Relaxed structures: Ba2Pb

Films of Ba2Pb with (001) faces were cut to different thicknesses. Each has the bulk's composition, and bare surfaces. The in-plane lattice was held at the bulk's, and all atoms relaxed.

Ba2Pb (Pnma), relaxed in r2SCAN:
{"group": "Pnma", "cell": {"a": 8.857, "b": 5.743, "c": 10.697}, "sites": [["Ba", "4c", 0.0182, 0.25, 0.8209], ["Ba", "4c", 0.1545, 0.25, 0.4193], ["Pb", "4c", 0.2492, 0.25, 0.1003]]}

Ba2Pb (Pnma), relaxed in PBEsol:
{"group": "Pnma", "cell": {"a": 8.433, "b": 5.711, "c": 10.601}, "sites": [["Ba", "4c", 0.0171, 0.25, 0.8136], ["Ba", "4c", 0.165, 0.25, 0.4194], ["Pb", "4c", 0.244, 0.25, 0.0991]]}

Ba2Pb (Pnma), relaxed in r2SCAN+rVV10:
{"group": "Pnma", "cell": {"a": 8.686, "b": 5.718, "c": 10.637}, "sites": [["Ba", "4c", 0.0178, 0.25, 0.8176], ["Ba", "4c", 0.1588, 0.25, 0.4191], ["Pb", "4c", 0.2479, 0.25, 0.0997]]}

The (001) surface of Ba2Pb (Pnma), 5.3 Å film, relaxed in r2SCAN:
6
Lattice="8.8588 0 0 0 5.7427 0 0 0 16.5923" pbc="T T F"
Ba 8.44 4.307 5.793
Ba 4.011 1.436 7.443
Pb 1.796 4.307 8.296
Pb 6.225 4.307 8.296
Ba 8.44 1.436 9.149
Ba 4.011 4.307 10.799

The (001) surface of Ba2Pb (Pnma), 5.3 Å film, relaxed in PBEsol:
6
Lattice="8.4333 0 0 0 5.7115 0 0 0 16.5923" pbc="T T F"
Ba 8.034 4.284 5.766
Ba 3.818 1.428 7.488
Pb 1.71 4.284 8.296
Pb 5.926 4.284 8.296
Ba 8.035 1.428 9.104
Ba 3.818 4.284 10.826

The (001) surface of Ba2Pb (Pnma), 5.3 Å film, relaxed in r2SCAN+rVV10:
6
Lattice="8.6851 0 0 0 5.7196 0 0 0 16.5923" pbc="T T F"
Ba 8.275 4.29 5.761
Ba 3.932 1.43 7.445
Pb 1.761 4.29 8.296
Pb 6.103 4.29 8.296
Ba 8.275 1.43 9.147
Ba 3.932 4.29 10.831

The (001) surface of Ba2Pb (Pnma), 10.6 Å film, relaxed in r2SCAN:
12
Lattice="8.8588 0 0 0 5.7427 0 0 0 21.8924" pbc="T T F"
Ba 0.645 4.307 6.246
Ba 5.377 1.436 6.709
Pb 3.654 4.307 8.033
Pb 7.128 4.307 8.914
Ba 0.98 1.436 9.249
Ba 5.584 1.436 10.406
Ba 3.275 4.307 11.487
Ba 7.879 4.307 12.643
Pb 1.73 1.436 12.978
Pb 5.205 1.436 13.86
Ba 3.482 4.307 15.184
Ba 8.214 1.436 15.646

The (001) surface of Ba2Pb (Pnma), 10.6 Å film, relaxed in PBEsol:
12
Lattice="8.4333 0 0 0 5.7115 0 0 0 21.8924" pbc="T T F"
Ba 0.628 4.284 6.31
Ba 5.221 1.428 6.767
Pb 3.557 4.284 8.034
Pb 6.788 4.284 8.971
Ba 0.971 1.428 9.242
Ba 5.328 1.428 10.452
Ba 3.106 4.284 11.44
Ba 7.462 4.284 12.65
Pb 1.645 1.428 12.921
Pb 4.876 1.428 13.859
Ba 3.212 4.284 15.125
Ba 7.805 1.428 15.582

The (001) surface of Ba2Pb (Pnma), 10.6 Å film, relaxed in r2SCAN+rVV10:
12
Lattice="8.6851 0 0 0 5.7196 0 0 0 21.8924" pbc="T T F"
Ba 0.63 4.29 6.258
Ba 5.303 1.43 6.713
Pb 3.605 4.29 8.044
Pb 6.981 4.29 8.951
Ba 0.971 1.43 9.245
Ba 5.453 1.43 10.407
Ba 3.232 4.29 11.485
Ba 7.714 4.29 12.647
Pb 1.704 1.43 12.941
Pb 5.08 1.43 13.849
Ba 3.382 4.29 15.179
Ba 8.055 1.43 15.635

The (001) surface of Ba2Pb (Pnma), 15.9 Å film, relaxed in r2SCAN:
18
Lattice="8.8588 0 0 0 5.7427 0 0 0 27.1925" pbc="T T F"
Ba 7.644 4.307 6.229
Pb 2.079 4.307 7.025
Ba 4.226 1.436 7.234
Ba 0.268 1.436 8.936
Pb 6.685 4.307 9.578
Ba 3.159 4.307 10.248
Ba 5.851 1.436 11.641
Pb 2.239 1.436 12.133
Ba 8.672 4.307 12.782
Ba 4.243 4.307 14.41
Pb 6.668 1.436 15.059
Ba 1.421 1.436 15.552
Ba 7.588 4.307 16.945
Pb 2.255 4.307 17.615
Ba 4.697 1.436 18.256
Ba 8.656 1.436 19.958
Pb 6.509 4.307 20.167
Ba 3.214 4.307 20.964

The (001) surface of Ba2Pb (Pnma), 15.9 Å film, relaxed in PBEsol:
18
Lattice="8.4333 0 0 0 5.7115 0 0 0 27.1925" pbc="T T F"
Ba 7.212 4.284 6.249
Pb 2.064 4.284 7.013
Ba 4.142 1.428 7.419
Ba 0.245 1.428 8.893
Pb 6.399 4.284 9.599
Ba 2.876 4.284 10.265
Ba 5.65 1.428 11.65
Pb 2.057 1.428 12.134
Ba 8.219 4.284 12.874
Ba 4.002 4.284 14.319
Pb 6.273 1.428 15.059
Ba 1.434 1.428 15.542
Ba 7.092 4.284 16.928
Pb 2.182 4.284 17.594
Ba 4.462 1.428 18.299
Ba 8.359 1.428 19.774
Pb 6.28 4.284 20.18
Ba 2.995 4.284 20.944

The (001) surface of Ba2Pb (Pnma), 15.9 Å film, relaxed in r2SCAN+rVV10:
18
Lattice="8.6851 0 0 0 5.7196 0 0 0 27.1925" pbc="T T F"
Ba 7.462 4.29 6.229
Pb 2.069 4.29 7.024
Ba 4.196 1.43 7.304
Ba 0.257 1.43 8.921
Pb 6.567 4.29 9.594
Ba 3.051 4.29 10.259
Ba 5.767 1.43 11.649
Pb 2.167 1.43 12.133
Ba 8.487 4.29 12.817
Ba 4.144 4.29 14.376
Pb 6.51 1.43 15.06
Ba 1.424 1.43 15.544
Ba 7.394 4.29 16.934
Pb 2.224 4.29 17.599
Ba 4.599 1.43 18.272
Ba 8.539 1.43 19.889
Pb 6.412 4.29 20.168
Ba 3.119 4.29 20.964

The (001) surface of Ba2Pb (Pnma), 21.2 Å film, relaxed in r2SCAN:
24
Lattice="8.8588 0 0 0 5.7427 0 0 0 32.4927" pbc="T T F"
Ba 7.596 4.307 6.23
Pb 2.051 4.307 6.964
Ba 4.185 1.436 7.189
Ba 0.241 1.436 8.905
Pb 6.675 4.307 9.595
Ba 3.14 4.307 10.189
Ba 5.831 1.436 11.631
Pb 2.222 1.436 12.053
Ba 8.666 4.307 12.779
Ba 4.234 4.307 14.358
Pb 6.631 1.436 15.092
Ba 1.353 1.436 15.424
Ba 7.506 4.307 17.069
Pb 2.228 4.307 17.4
Ba 4.625 1.436 18.135
Ba 0.193 1.436 19.713
Pb 6.637 4.307 20.44
Ba 3.028 4.307 20.861
Ba 5.719 1.436 22.304
Pb 2.184 1.436 22.898
Ba 8.618 4.307 23.587
Ba 4.674 4.307 25.303
Pb 6.808 1.436 25.529
Ba 1.263 1.436 26.262

The (001) surface of Ba2Pb (Pnma), 21.2 Å film, relaxed in PBEsol:
24
Lattice="8.4333 0 0 0 5.7115 0 0 0 32.4927" pbc="T T F"
Ba 7.171 4.284 6.249
Pb 2.033 4.284 6.991
Ba 4.113 1.428 7.423
Ba 0.217 1.428 8.874
Pb 6.398 4.284 9.616
Ba 2.875 4.284 10.243
Ba 5.649 1.428 11.67
Pb 2.061 1.428 12.073
Ba 8.23 4.284 12.882
Ba 4.022 4.284 14.302
Pb 6.266 1.428 15.111
Ba 1.371 1.428 15.434
Ba 7.062 4.284 17.059
Pb 2.167 4.284 17.382
Ba 4.412 1.428 18.19
Ba 0.203 1.428 19.61
Pb 6.372 4.284 20.42
Ba 2.784 4.284 20.823
Ba 5.559 1.428 22.25
Pb 2.035 1.428 22.877
Ba 8.216 4.284 23.618
Ba 4.32 4.284 25.07
Pb 6.4 1.428 25.502
Ba 1.263 1.428 26.244

The (001) surface of Ba2Pb (Pnma), 21.2 Å film, relaxed in r2SCAN+rVV10:
24
Lattice="8.6851 0 0 0 5.7196 0 0 0 32.4927" pbc="T T F"
Ba 7.407 4.29 6.238
Pb 2.032 4.29 6.986
Ba 4.151 1.43 7.287
Ba 0.224 1.43 8.902
Pb 6.558 4.29 9.62
Ba 3.037 4.29 10.218
Ba 5.757 1.43 11.656
Pb 2.162 1.43 12.065
Ba 8.49 4.29 12.829
Ba 4.149 4.29 14.337
Pb 6.488 1.43 15.105
Ba 1.362 1.43 15.427
Ba 7.323 4.29 17.065
Pb 2.197 4.29 17.388
Ba 4.536 1.43 18.156
Ba 0.196 1.43 19.664
Pb 6.523 4.29 20.427
Ba 2.928 4.29 20.836
Ba 5.649 1.43 22.275
Pb 2.127 1.43 22.873
Ba 8.461 4.29 23.59
Ba 4.534 4.29 25.206
Pb 6.653 1.43 25.506
Ba 1.278 1.43 26.255
